Relaxed structures: Rb2Ga2SiGe

In Rb2Ga2SiGe, a fraction x of the Ga atoms was replaced by Al. Every composition used one cell of 12 atoms with 4 of these sites, and the atoms and the lattice relaxed.

Rb2Ga2SiGe (Amm2), relaxed in r2SCAN:
{"group": "Amm2", "cell": {"a": 11.548, "b": 4.21, "c": 7.284}, "sites": [["Ga", "2a", 0, 0, 0.3332], ["Ga", "2b", 0.5, 0, 0.6669], ["Ge", "2b", 0.5, 0, 0.3332], ["Rb", "4c", 0.2496, 0, 0], ["Si", "2a", 0, 0, 0.6667]]}

Rb2Ga2SiGe (Amm2), relaxed in PBEsol:
{"group": "Amm2", "cell": {"a": 11.358, "b": 4.203, "c": 7.267}, "sites": [["Ga", "2a", 0, 0, 0.3331], ["Ga", "2b", 0.5, 0, 0.667], ["Ge", "2b", 0.5, 0, 0.3332], ["Rb", "4c", 0.2493, 0, 0], ["Si", "2a", 0, 0, 0.6668]]}

Rb2Ga2SiGe (Amm2), relaxed in r2SCANh:
{"group": "Amm2", "cell": {"a": 11.564, "b": 4.201, "c": 7.275}, "sites": [["Ga", "2a", 0, 0, 0.3333], ["Ga", "2b", 0.5, 0, 0.6668], ["Ge", "2b", 0.5, 0, "1/3"], ["Rb", "4c", 0.2496, 0, 0], ["Si", "2a", 0, 0, 0.6666]]}

Rb2Ga2SiGe (Amm2), relaxed in HSE06:
{"group": "Amm2", "cell": {"a": 11.633, "b": 4.225, "c": 7.315}, "sites": [["Ga", "2a", 0, 0, 0.3333], ["Ga", "2b", 0.5, 0, 0.6668], ["Ge", "2b", 0.5, 0, 0.3333], ["Rb", "4c", 0.2493, 0, 0], ["Si", "2a", 0, 0, 0.6666]]}

Rb4AlGa3Si2Ge2 (Imm2), relaxed in PBEsol:
{"group": "Imm2", "cell": {"a": 4.222, "b": 22.76, "c": 7.304}, "sites": [["Al", "2b", 0, 0.5, 0.3328], ["Ga", "2a", 0, 0, 0.3332], ["Ga", "4d", 0, 0.2498, 0.667], ["Ge", "4d", 0, 0.2503, 0.3332], ["Rb", "4d", 0, 0.1253, 0.0016], ["Rb", "4d", 0, 0.3752, 0.9984], ["Si", "2a", 0, 0, 0.6642], ["Si", "2b", 0, 0.5, 0.6691]]}

Rb4AlGa3Si2Ge2 (Imm2), relaxed in HSE06:
{"group": "Imm2", "cell": {"a": 4.24, "b": 23.304, "c": 7.342}, "sites": [["Al", "2b", 0, 0.5, 0.6671], ["Ga", "2a", 0, 0, 0.6665], ["Ga", "4d", 0, 0.2499, 0.3332], ["Ge", "4d", 0, 0.2501, 0.6666], ["Rb", "4d", 0, 0.1252, 0.9988], ["Rb", "4d", 0, 0.3754, 0.0012], ["Si", "2a", 0, 0, 0.3349], ["Si", "2b", 0, 0.5, 0.3319]]}

Rb2AlGaSiGe (Cm), relaxed in PBEsol (doubtful: two programs disagree under PBEsol):
{"group": "Cm", "cell": {"a": 23.954, "b": 4.234, "c": 7.326, "beta": 107.81}, "sites": [["Al", "2a", 0.2502, 0.5, 0.4178], ["Al", "2a", 0.4998, 0, 0.8326], ["Ga", "2a", 0.0002, 0, 0.3334], ["Ga", "2a", 0.2498, 0, 0.9164], ["Ge", "2a", 0.2497, 0.5, 0.0819], ["Ge", "2a", 0.2503, 0, 0.5848], ["Rb", "2a", 0.1246, 0, 0.1246], ["Rb", "2a", 0.1247, 0.5, 0.6247], ["Rb", "2a", 0.3748, 0.5, 0.878], ["Rb", "2a", 0.3759, 0, 0.3726], ["Si", "2a", 0.0002, 0.5, 0.1692], ["Si", "2a", 0.4998, 0.5, 0.6641]]}

Rb2AlGaSiGe (Cm), relaxed in r2SCANh:
{"group": "Cm", "cell": {"a": 24.365, "b": 4.232, "c": 7.331, "beta": 107.51}, "sites": [["Al", "2a", 0.2502, 0.5, 0.0827], ["Al", "2a", 0.4998, 0, 0.1669], ["Ga", "2a", 0.0002, 0, 0.6667], ["Ga", "2a", 0.2498, 0, 0.5837], ["Ge", "2a", 0.2497, 0.5, 0.4172], ["Ge", "2a", 0.2502, 0, 0.9159], ["Rb", "2a", 0.1247, 0, 0.1248], ["Rb", "2a", 0.1249, 0.5, 0.6248], ["Rb", "2a", 0.3745, 0.5, 0.8708], ["Rb", "2a", 0.3759, 0, 0.3796], ["Si", "2a", 0.0002, 0.5, 0.8315], ["Si", "2a", 0.4998, 0.5, 0.3354]]}

Rb2AlGaSiGe (Cm), relaxed in HSE06:
{"group": "Cm", "cell": {"a": 24.476, "b": 4.248, "c": 7.357, "beta": 107.49}, "sites": [["Al", "2a", 0.2501, 0.5, 0.0828], ["Al", "2a", 0.4999, 0, 0.167], ["Ga", "2a", 0.0001, 0, 0.6666], ["Ga", "2a", 0.2499, 0, 0.5837], ["Ge", "2a", 0.2499, 0.5, 0.417], ["Ge", "2a", 0.2501, 0, 0.9162], ["Rb", "2a", 0.1246, 0, 0.1247], ["Rb", "2a", 0.1247, 0.5, 0.6247], ["Rb", "2a", 0.3748, 0.5, 0.8723], ["Rb", "2a", 0.3759, 0, 0.3783], ["Si", "2a", 0.0001, 0.5, 0.832], ["Si", "2a", 0.4999, 0.5, 0.3348]]}

Rb4Al3GaSi2Ge2 (Imm2), relaxed in PBEsol (doubtful: two programs disagree under PBEsol):
{"group": "Imm2", "cell": {"a": 4.253, "b": 22.851, "c": 7.358}, "sites": [["Al", "2a", 0, 0, 0.6676], ["Al", "4d", 0, 0.2502, 0.3331], ["Ga", "2b", 0, 0.5, 0.6664], ["Ge", "2a", 0, 0, 0.3322], ["Ge", "2b", 0, 0.5, 0.3343], ["Rb", "4d", 0, 0.1246, 0.0016], ["Rb", "4d", 0, 0.3747, 0.9983], ["Si", "4d", 0, 0.2498, 0.6667]]}

Rb4Al3GaSi2Ge2 (Imm2), relaxed in HSE06:
{"group": "Imm2", "cell": {"a": 4.262, "b": 23.385, "c": 7.38}, "sites": [["Al", "2a", 0, 0, 0.3326], ["Al", "4d", 0, 0.2501, 0.6667], ["Ga", "2b", 0, 0.5, 0.3338], ["Ge", "2a", 0, 0, 0.6672], ["Ge", "2b", 0, 0.5, 0.6662], ["Rb", "4d", 0, 0.1248, 0.9988], ["Rb", "4d", 0, 0.3746, 0.0012], ["Si", "4d", 0, 0.2499, 0.3334]]}

Rb2Al2SiGe (Amm2), relaxed in r2SCAN (doubtful: two programs disagree under PBEsol):
{"group": "Amm2", "cell": {"a": 11.67, "b": 4.27, "c": 7.391}, "sites": [["Al", "2a", 0, 0, 0.3332], ["Al", "2b", 0.5, 0, 0.6668], ["Ge", "2b", 0.5, 0, 0.3333], ["Rb", "4c", 0.2496, 0, 0], ["Si", "2a", 0, 0, 0.6667]]}

Rb2Al2SiGe (Amm2), relaxed in PBEsol (doubtful: two programs disagree under PBEsol):
{"group": "Amm2", "cell": {"a": 11.451, "b": 4.263, "c": 7.376}, "sites": [["Al", "2a", 0, 0, 0.3332], ["Al", "2b", 0.5, 0, 0.6669], ["Ge", "2b", 0.5, 0, 0.3333], ["Rb", "4c", 0.2494, 0, 0], ["Si", "2a", 0, 0, 0.6667]]}

Rb2Al2SiGe (started in Amm2), relaxed in r2SCANh:
{"group": "P-6m2", "cell": {"a": 4.26, "c": 11.675}, "sites": [["Al", "1d", "1/3", "2/3", 0.5], ["Al", "1e", "2/3", "1/3", 0], ["Ge", "1f", "2/3", "1/3", 0.5], ["Rb", "2g", 0, 0, 0.2496], ["Si", "1c", "1/3", "2/3", 0]]}

Rb2Al2SiGe (Amm2), relaxed in HSE06:
{"group": "Amm2", "cell": {"a": 11.713, "b": 4.269, "c": 7.393}, "sites": [["Al", "2a", 0, 0, 0.3333], ["Al", "2b", 0.5, 0, 0.6667], ["Ge", "2b", 0.5, 0, 0.3333], ["Rb", "4c", 0.2493, 0, 0], ["Si", "2a", 0, 0, 0.6667]]}
